Relaxed structures: Tl2Ga2SeTe3

In Tl2Ga2SeTe3 at 4.5 GPa, every Tl atom was replaced by Ag or Au. Each began in the structure of Tl2Ga2SeTe3, and the atoms and the lattice relaxed at 4.5 GPa within its symmetry.

Tl2Ga2SeTe3 (Pmm2), at 4.5 GPa, relaxed in PBEsol (GPAW) (doubtful):
{"group": "Pmm2", "cell": {"a": 3.975, "b": 5.853, "c": 8.476}, "sites": [["Ga", "1a", 0, 0, 0.4642], ["Ga", "1d", 0.5, 0.5, 0.2704], ["Se", "1c", 0.5, 0, 0.264], ["Te", "1b", 0, 0.5, 0.0471], ["Te", "1b", 0, 0.5, 0.4904], ["Te", "1c", 0.5, 0, 0.7023], ["Tl", "1a", 0, 0, 0.9885], ["Tl", "1d", 0.5, 0.5, 0.773]]}

Ag2Ga2SeTe3 (Pmm2), at 4.5 GPa, relaxed in PBEsol (GPAW):
{"group": "Pmm2", "cell": {"a": 3.904, "b": 5.568, "c": 7.928}, "sites": [["Ag", "1a", 0, 0, 0.0189], ["Ag", "1d", 0.5, 0.5, 0.7426], ["Ga", "1a", 0, 0, 0.4885], ["Ga", "1d", 0.5, 0.5, 0.245], ["Se", "1c", 0.5, 0, 0.2641], ["Te", "1b", 0, 0.5, 0.0008], ["Te", "1b", 0, 0.5, 0.4902], ["Te", "1c", 0.5, 0, 0.75]]}
